Relaxed structures: MoReS2Se2

Superlattices of MoReS2Se2 and MoReS2Te2 were built with (100) interfaces. Each has n planes of Se and then n of Te, and n was varied. Indices refer to the conventional cell of the ordered crystal (Cm). On the hexagonal axes of the simpler crystal in which Mo and Re aren't told apart, (100) is of the type {0001}. Each stands free: its atoms and lattice relaxed, so the two kinds of layer share one in-plane lattice. The two pure crystals are given unstrained, in the same structure.

MoReS2TeSe (Pm), 2 + 2 superlattice, relaxed in PBE+D3(BJ) (VASP):
{"group": "Pm", "cell": {"a": 5.648, "b": 3.225, "c": 25.169, "beta": 94.18}, "sites": [["Mo", "1a", 0.02, 0, 0.9968], ["Mo", "1a", 0.5207, 0, 0.5125], ["Mo", "1b", 0.2721, 0.5, 0.256], ["Mo", "1b", 0.7704, 0.5, 0.7537], ["Re", "1a", 0.231, 0, 0.7541], ["Re", "1a", 0.7311, 0, 0.2566], ["Re", "1b", 0.4765, 0.5, 0.9971], ["Re", "1b", 0.9874, 0.5, 0.5134], ["S", "1a", 0.1898, 0, 0.5695], ["S", "1a", 0.4368, 0, 0.3182], ["S", "1a", 0.6848, 0, 0.0538], ["S", "1a", 0.9374, 0, 0.8164], ["S", "1b", 0.1848, 0.5, 0.0598], ["S", "1b", 0.4368, 0.5, 0.8111], ["S", "1b", 0.6895, 0.5, 0.5742], ["S", "1b", 0.9376, 0.5, 0.3121], ["Se", "1a", 0.6455, 0, 0.9312], ["Se", "1a", 0.8951, 0, 0.6832], ["Se", "1b", 0.1419, 0.5, 0.926], ["Se", "1b", 0.3972, 0.5, 0.688], ["Te", "1a", 0.1473, 0, 0.4352], ["Te", "1a", 0.3929, 0, 0.1743], ["Te", "1b", 0.6457, 0.5, 0.4314], ["Te", "1b", 0.8958, 0.5, 0.1791]]}
